Relaxed structures: CrV2S4

In CrV2S4, every V atom was replaced by Al, Fe, Ni or As. Each began in the structure of CrV2S4, and the atoms and the lattice relaxed within its symmetry.

CrV2S4 (P-1), spin-polarized, relaxed in PBEsol:
{"group": "P-1", "cell": {"a": 3.167, "b": 5.763, "c": 6.289, "alpha": 114.42, "beta": 104.55, "gamma": 90.03}, "sites": [["Cr", "1a", 0, 0, 0], ["S", "2i", 0.1054, 0.4447, 0.2083], ["S", "2i", 0.3612, 0.0254, 0.7226], ["V", "2i", 0.258, 0.3205, 0.5187]]}

CrNi2S4 (P-1), held on the lattice of CrV2S4, spin-polarized, relaxed in PBEsol:
{"group": "P-1", "cell": {"a": 3.167, "b": 5.763, "c": 6.289, "alpha": 114.42, "beta": 104.55, "gamma": 90.03}, "sites": [["Cr", "1a", 0, 0, 0], ["Ni", "2i", 0.2637, 0.2942, 0.5277], ["S", "2i", 0.1208, 0.4441, 0.2407], ["S", "2i", 0.3645, 0.028, 0.7286]]}
